Relaxed structures: Ca4PAsI2

In Ca4PAsI2, a fraction x of the As atoms was replaced by Sb. Every composition used one cell of 16 atoms with 2 of these sites, and the atoms and the lattice relaxed.

Ca4PSbI2 (C2/m), relaxed in PBE (VASP):
{"group": "C2/m", "cell": {"a": 15.287, "b": 4.456, "c": 7.807, "beta": 99.74}, "sites": [["Ca", "4i", 0.0959, 0, 0.8821], ["Ca", "4i", 0.1001, 0.5, 0.3443], ["I", "4i", 0.2499, 0, 0.2438], ["P", "2b", 0, 0.5, 0], ["Sb", "2c", 0, 0, 0.5]]}
